Relaxed structures: Li2NbBiO6

One point defect at a time was put into Li2NbBiO6: Li vacancy (site 2 of 2); Li-on-Nb antisite; Bi vacancy. The perfect cell has 40 atoms. Its lattice was held, and the atoms relaxed.

A neutral Li vacancy (site 2 of 2) in Li2NbBiO6 (R3), 40-atom cell, spin-polarized, relaxed in PBEsol (VASP):
{"group": "R3", "cell": {"a": 10.691, "c": 14.29}, "sites": [["Bi", "3a", 0, 0, 0.8445], ["Bi", "9b", 0.0014, 0.499, 0.858], ["Li", "3a", 0, 0, 0.3545], ["Li", "9b", 0.0047, 0.4966, 0.3552], ["Li", "9b", 0.0058, 0.507, 0.6376], ["Nb", "3a", 0, 0, 0.1417], ["Nb", "9b", 0.0017, 0.5039, 0.1441], ["O", "9b", 0.0012, 0.3566, 0.2483], ["O", "9b", 0.0014, 0.8593, 0.2462], ["O", "9b", 0.0224, 0.1724, 0.0875], ["O", "9b", 0.0261, 0.6745, 0.0864], ["O", "9b", 0.0262, 0.8136, 0.5854], ["O", "9b", 0.1559, 0.4842, 0.0933], ["O", "9b", 0.1689, 0.0165, 0.7547], ["O", "9b", 0.1723, 0.6912, 0.5769]]}
